Relaxed structures: Hf3Cu

In Hf3Cu, one Cu atom in 8 was replaced by Ni or Zn. All runs used one cell of 32 atoms, in which the atoms and the lattice relaxed.

Hf3Cu (P4/mmm), relaxed in HSE12s:
{"group": "P4/mmm", "cell": {"a": 3.18, "c": 7.934}, "sites": [["Cu", "1b", 0, 0, 0.5], ["Hf", "1a", 0, 0, 0], ["Hf", "2h", 0.5, 0.5, 0.2778]]}

Ni substituting for Cu in Hf3Cu (P4/mmm), 1 in 8, relaxed in r2SCAN:
{"group": "I4/mmm", "cell": {"a": 8.904, "c": 15.62}, "sites": [["Cu", "2b", 0, 0, 0.5], ["Cu", "4c", 0, 0.5, 0], ["Cu", "8h", 0.2491, 0.2491, 0.5], ["Hf", "4d", 0, 0.5, 0.25], ["Hf", "4e", 0, 0, 0.25], ["Hf", "8f", 0.25, 0.25, 0.25], ["Hf", "16n", 0, 0.2482, 0.1093], ["Hf", "16n", 0, 0.25, 0.3895], ["Ni", "2a", 0, 0, 0]]}

Ni substituting for Cu in Hf3Cu (P4/mmm), 1 in 8, relaxed in PBEsol:
{"group": "I4/mmm", "cell": {"a": 8.815, "c": 15.468}, "sites": [["Cu", "2b", 0, 0, 0.5], ["Cu", "4c", 0, 0.5, 0], ["Cu", "8h", 0.2489, 0.2489, 0.5], ["Hf", "4d", 0, 0.5, 0.25], ["Hf", "4e", 0, 0, 0.2498], ["Hf", "8f", 0.25, 0.25, 0.25], ["Hf", "16n", 0, 0.2483, 0.1101], ["Hf", "16n", 0, 0.2499, 0.3886], ["Ni", "2a", 0, 0, 0]]}

Ni substituting for Cu in Hf3Cu (P4/mmm), 1 in 8, relaxed in HSE12s:
{"group": "I4/mmm", "cell": {"a": 8.983, "c": 15.808}, "sites": [["Cu", "2b", 0, 0, 0.5], ["Cu", "4c", 0, 0.5, 0], ["Cu", "8h", 0.2491, 0.2491, 0.5], ["Hf", "4d", 0, 0.5, 0.25], ["Hf", "4e", 0, 0, 0.2504], ["Hf", "8f", 0.25, 0.25, 0.25], ["Hf", "16n", 0, 0.2474, 0.1099], ["Hf", "16n", 0, 0.2501, 0.3889], ["Ni", "2a", 0, 0, 0]]}

Ni substituting for Cu in Hf3Cu (P4/mmm), 1 in 8, relaxed in HSE06:
{"group": "I4/mmm", "cell": {"a": 8.955, "c": 15.787}, "sites": [["Cu", "2b", 0, 0, 0.5], ["Cu", "4c", 0, 0.5, 0], ["Cu", "8h", 0.2493, 0.2493, 0.5], ["Hf", "4d", 0, 0.5, 0.25], ["Hf", "4e", 0, 0, 0.2503], ["Hf", "8f", 0.25, 0.25, 0.25], ["Hf", "16n", 0, 0.2477, 0.1099], ["Hf", "16n", 0, 0.25, 0.3889], ["Ni", "2a", 0, 0, 0]]}

Zn substituting for Cu in Hf3Cu (P4/mmm), 1 in 8, relaxed in r2SCAN:
{"group": "I4/mmm", "cell": {"a": 8.911, "c": 15.758}, "sites": [["Cu", "2b", 0, 0, 0.5], ["Cu", "4c", 0, 0.5, 0], ["Cu", "8h", 0.2483, 0.2483, 0], ["Hf", "4d", 0, 0.5, 0.25], ["Hf", "4e", 0, 0, 0.2497], ["Hf", "8f", 0.25, 0.25, 0.25], ["Hf", "16n", 0, 0.2496, 0.3896], ["Hf", "16n", 0, 0.2523, 0.1113], ["Zn", "2a", 0, 0, 0]]}

Zn substituting for Cu in Hf3Cu (P4/mmm), 1 in 8, relaxed in PBEsol:
{"group": "I4/mmm", "cell": {"a": 8.808, "c": 15.63}, "sites": [["Cu", "2b", 0, 0, 0.5], ["Cu", "4c", 0, 0.5, 0], ["Cu", "8h", 0.2484, 0.2484, 0], ["Hf", "4d", 0, 0.5, 0.25], ["Hf", "4e", 0, 0, 0.2501], ["Hf", "8f", 0.25, 0.25, 0.25], ["Hf", "16n", 0, 0.2497, 0.3887], ["Hf", "16n", 0, 0.2521, 0.1124], ["Zn", "2a", 0, 0, 0]]}

Zn substituting for Cu in Hf3Cu (P4/mmm), 1 in 8, relaxed in HSE12s:
{"group": "I4/mmm", "cell": {"a": 9.005, "c": 15.932}, "sites": [["Cu", "2b", 0, 0, 0.5], ["Cu", "4c", 0, 0.5, 0], ["Cu", "8h", 0.248, 0.248, 0], ["Hf", "4d", 0, 0.5, 0.25], ["Hf", "4e", 0, 0, 0.2495], ["Hf", "8f", 0.25, 0.25, 0.25], ["Hf", "16n", 0, 0.2497, 0.3888], ["Hf", "16n", 0, 0.2524, 0.1119], ["Zn", "2a", 0, 0, 0]]}

Zn substituting for Cu in Hf3Cu (P4/mmm), 1 in 8, relaxed in HSE06:
{"group": "I4/mmm", "cell": {"a": 8.977, "c": 15.907}, "sites": [["Cu", "2b", 0, 0, 0.5], ["Cu", "4c", 0, 0.5, 0], ["Cu", "8h", 0.248, 0.248, 0], ["Hf", "4d", 0, 0.5, 0.25], ["Hf", "4e", 0, 0, 0.2495], ["Hf", "8f", 0.25, 0.25, 0.25], ["Hf", "16n", 0, 0.2497, 0.389], ["Hf", "16n", 0, 0.2524, 0.1118], ["Zn", "2a", 0, 0, 0]]}
